Relaxed structures: MnFeGe

In MnFeGe, one Ge atom in 9 (next to 6 Fe and 3 Mn) was replaced by Al, Si or Pb. All runs used one cell of 27 atoms, in which the atoms and the lattice relaxed.

MnFeGe (P31m), spin-polarized, relaxed in r2SCAN:
{"group": "P31m", "cell": {"a": 6.553, "c": 3.172}, "sites": [["Fe", "3c", 0, 0.7302, 0.4997], ["Ge", "1a", 0, 0, 0.9997], ["Ge", "2b", "1/3", "2/3", 0.5003], ["Mn", "3c", 0, 0.3885, 0.0002]]}

MnFeGe (started in P31m), spin-polarized, relaxed in PBEsol:
{"group": "P-62m", "cell": {"a": 6.459, "c": 3.105}, "sites": [["Fe", "3g", 0, 0.7306, 0.5], ["Ge", "1a", 0, 0, 0], ["Ge", "2d", "1/3", "2/3", 0.5], ["Mn", "3f", 0, 0.3908, 0]]}

Al substituting for Ge (next to 6 Fe and 3 Mn) in MnFeGe (P31m), 1 in 9, spin-polarized, relaxed in r2SCAN:
{"group": "R3m", "cell": {"a": 11.43, "c": 9.439}, "sites": [["Al", "3a", 0, 0, 0.6663], ["Fe", "9b", 0.17, 0.085, 0.1687], ["Fe", "9b", 0.1855, 0.0928, 0.8293], ["Fe", "9b", 0.1877, 0.0938, 0.5052], ["Ge", "3a", 0, 0, 0.3515], ["Ge", "3a", 0, 0, 0.9869], ["Ge", "18c", 0.0046, 0.3353, 0.8326], ["Mn", "9b", 0.0732, 0.5366, 0.0003], ["Mn", "9b", 0.0737, 0.5369, 0.329], ["Mn", "9b", 0.0759, 0.5379, 0.6673]]}

Al substituting for Ge (next to 6 Fe and 3 Mn) in MnFeGe (P31m), 1 in 9, spin-polarized, relaxed in PBEsol:
{"group": "R3m", "cell": {"a": 11.271, "c": 9.16}, "sites": [["Al", "3a", 0, 0, 0.6666], ["Fe", "9b", 0.1776, 0.0888, 0.1665], ["Fe", "9b", 0.184, 0.092, 0.8327], ["Fe", "9b", 0.1842, 0.0921, 0.5008], ["Ge", "3a", 0, 0, 0.3391], ["Ge", "3a", 0, 0, 0.9944], ["Ge", "18c", 0.0021, 0.3346, 0.8333], ["Mn", "9b", 0.0737, 0.5369, 0.3318], ["Mn", "9b", 0.0746, 0.5373, 0.0011], ["Mn", "9b", 0.0755, 0.5378, 0.6671]]}

Al substituting for Ge (next to 6 Fe and 3 Mn) in MnFeGe (P31m), 1 in 9, spin-polarized, relaxed in HSE06 (doubtful: it relaxed to a cell whose proportions differ from the given one's by over 8%):
{"group": "R3m", "cell": {"a": 12.105, "c": 9.225}, "sites": [["Al", "3a", 0, 0, 0.6641], ["Fe", "9b", 0.1634, 0.0817, 0.1665], ["Fe", "9b", 0.1944, 0.0972, 0.8263], ["Fe", "9b", 0.1948, 0.0974, 0.5026], ["Ge", "3a", 0, 0, 0.3647], ["Ge", "3a", 0, 0, 0.9672], ["Ge", "18c", 0.0065, 0.3379, 0.8348], ["Mn", "9b", 0.0705, 0.5353, 0.329], ["Mn", "9b", 0.0764, 0.5382, 0.0033], ["Mn", "9b", 0.0813, 0.5406, 0.6708]]}

Si substituting for Ge (next to 6 Fe and 3 Mn) in MnFeGe (P31m), 1 in 9, spin-polarized, relaxed in r2SCAN:
{"group": "R3m", "cell": {"a": 11.304, "c": 9.523}, "sites": [["Fe", "9b", 0.1762, 0.0881, 0.1698], ["Fe", "9b", 0.1767, 0.0884, 0.8276], ["Fe", "9b", 0.1789, 0.0895, 0.5081], ["Ge", "3a", 0, 0, 0.3428], ["Ge", "3a", 0, 0, 0.9977], ["Ge", "18c", 0, 0.3326, 0.8322], ["Mn", "9b", 0.0735, 0.5368, 0.6645], ["Mn", "9b", 0.074, 0.537, 0.9985], ["Mn", "9b", 0.0788, 0.5394, 0.3312], ["Si", "3a", 0, 0, 0.6672]]}

Si substituting for Ge (next to 6 Fe and 3 Mn) in MnFeGe (P31m), 1 in 9, spin-polarized, relaxed in PBEsol:
{"group": "R3m", "cell": {"a": 11.144, "c": 9.292}, "sites": [["Fe", "9b", 0.1762, 0.0881, 0.8279], ["Fe", "9b", 0.1765, 0.0882, 0.5053], ["Fe", "9b", 0.1792, 0.0896, 0.1666], ["Ge", "3a", 0, 0, 0.3346], ["Ge", "3a", 0, 0, 0.9988], ["Ge", "18c", 0.0003, 0.3344, 0.1667], ["Mn", "9b", 0.0722, 0.5361, 0.9993], ["Mn", "9b", 0.0723, 0.5362, 0.6665], ["Mn", "9b", 0.0751, 0.5376, 0.3343], ["Si", "3a", 0, 0, 0.6666]]}

Si substituting for Ge (next to 6 Fe and 3 Mn) in MnFeGe (P31m), 1 in 9, spin-polarized, relaxed in HSE06 (doubtful: this method may have relaxed the cell to another structure than the given one):
{"group": "R3m", "cell": {"a": 11.545, "c": 9.824}, "sites": [["Fe", "9b", 0.1733, 0.0866, 0.8335], ["Fe", "9b", 0.1743, 0.0872, 0.5084], ["Fe", "9b", 0.178, 0.089, 0.1715], ["Ge", "3a", 0, 0, 0.0096], ["Ge", "3a", 0, 0, 0.3442], ["Ge", "18c", 0.0006, 0.3347, 0.1647], ["Mn", "9b", 0.075, 0.5375, 0.993], ["Mn", "9b", 0.0751, 0.5376, 0.6587], ["Mn", "9b", 0.0795, 0.5397, 0.3282], ["Si", "3a", 0, 0, 0.6776]]}

Pb substituting for Ge (next to 6 Fe and 3 Mn) in MnFeGe (P31m), 1 in 9, spin-polarized, relaxed in r2SCAN:
{"group": "R3m", "cell": {"a": 11.541, "c": 9.628}, "sites": [["Fe", "9b", 0.1848, 0.0924, 0.1687], ["Fe", "9b", 0.1852, 0.0926, 0.8535], ["Fe", "9b", 0.1887, 0.0944, 0.4757], ["Ge", "3a", 0, 0, 0.0111], ["Ge", "3a", 0, 0, 0.3242], ["Ge", "18c", 0.0007, 0.3325, 0.5008], ["Mn", "9b", 0.0575, 0.5288, 0.3375], ["Mn", "9b", 0.0707, 0.5354, 0.6657], ["Mn", "9b", 0.0724, 0.5362, 0.9978], ["Pb", "3a", 0, 0, 0.6633]]}

Pb substituting for Ge (next to 6 Fe and 3 Mn) in MnFeGe (P31m), 1 in 9, spin-polarized, relaxed in PBEsol:
{"group": "R3m", "cell": {"a": 11.344, "c": 9.411}, "sites": [["Fe", "9b", 0.1824, 0.0912, 0.1658], ["Fe", "9b", 0.188, 0.094, 0.4765], ["Fe", "9b", 0.1885, 0.0942, 0.8527], ["Ge", "3a", 0, 0, 0.0051], ["Ge", "3a", 0, 0, 0.3251], ["Ge", "18c", 0.0005, 0.3323, 0.168], ["Mn", "9b", 0.0593, 0.5297, 0.3352], ["Mn", "9b", 0.0716, 0.5358, 0.0017], ["Mn", "9b", 0.0718, 0.5359, 0.6671], ["Pb", "3a", 0, 0, 0.6647]]}
